Trigonal In2Al2PSb3 from first principles

This crystal was modelled from In2Ga2PSb3 (P3m1; itself made from GaSb by substitution) by replacing Ga by Al.

Method
Structure relaxed by PBEsol in the program VASP. Relaxed separately: the machine-learned potential PET-OMAD-S.

Computing times, on virtual CPUs of a shared server
Method | k-points | One run
PBEsol (VASP) | 10×10×3 | 2.6 min on 2 CPUs
PET-OMAD-S | n/a | under 1 s on 1 CPU
One run is the wall time to compute the 8-atom cell from scratch, at fixed geometry with those k-points, plus any analysis of its bands, orbitals and charges, which differs between methods.

The formation energy's elemental references include orthorhombic P.

Properties
Property | PBEsol | PET-OMAD-S
Formation energy (eV/atom) | −0.112 | −0.120
Volume per atom (Å³) | 29.50 | 29.35
Bulk modulus (GPa) | n/a | 51

It has no band gap in PBEsol.

Stability
At 0 K, PET-OMAD-S finds no imaginary vibration in a supercell of 32 atoms.

Structure
The crystal is trigonal (P3m1). Its primitive cell in POSCAR format:
In2Al2PSb3
1.0
4.3587 0 0
-2.1794 3.7747 0
0 0 14.3443
P Al In Sb
1 2 2 3
Direct
0.3333 0.6667 0.682
0.3333 0.6667 0.994
0.3333 0.6667 0.5161
0.6667 0.3333 0.2575
0.6667 0.3333 0.735
0.6667 0.3333 0.453
0.3333 0.6667 0.1799
0.6667 0.3333 0.9324